Orthorhombic Nb2W2CN3 from first principles

Nb2W2CN3 was derived from NbWN2 (Pmm2; itself made from NbN by substitution) by replacing 25% of the N by C in an ordered pattern.

Method
We optimised the atoms and lattice with plane-wave PBE in VASP, keeping the symmetry. For comparison we relaxed it with the machine-learned potential PET-OMat-S.

Computing times, on virtual CPUs of a shared server
Method | k-points | Work | Runs | Total CPU time
PBE (VASP) | 10×10×10 | 5 cells of 8 atoms, relaxed | 27 | 2.2 h
rSCAN (VASP) | 10×10×10 | 5 cells of 8 atoms, fixed geometry | 11 | 2.2 h
PET-OMat-S | n/a | 5 cells of 8 atoms, relaxed, some with phonons and elastic constants | 124 | 0.8 min
This crystal was computed as one of a series. A total includes any relaxation, mostly from another method's geometry, and further runs for band edges, spin states, other properties or references, whose cells and meshes can differ.

The formation energy's elemental references include diamond-cubic C. The density of states is a broadened average over interpolated bands, and can be 20% or more from the value at the Fermi level itself.

Structure
{"space_group": "Fmm2 (No. 42)", "abc_angstrom": [5.715, 5.871, 10.181], "angles": [90, 90, 90], "sites": [["C", "4a", 0, 0, 0.6645], ["N", "4a", 0, 0, 0.1637], ["N", "8c", 0, 0.2527, 0.4193], ["Nb", "8d", 0.2506, 0, 0.3337], ["W", "8b", 0.25, 0.25, 0.0829]]}

Properties
Property | Method and value
Formation energy (eV/atom) | PBE gives −0.684, PET-OMat-S gives −0.692
Volume per atom (Å³) | PBE gives 10.68, PET-OMat-S gives 10.77
Bulk modulus (GPa) | PET-OMat-S gives 351
Density of states within 0.4 eV of E_F (states/eV per atom) | PBE gives 0.23

It has no band gap in PBE, and the states at the Fermi level are mainly W d and Nb d.

Stability
At 0 K, PET-OMat-S finds no imaginary vibration in a supercell of 64 atoms. Its PBE energy of mixing from NbWN2 and NbWC2 in the Pmm2 structure is −141 meV/atom.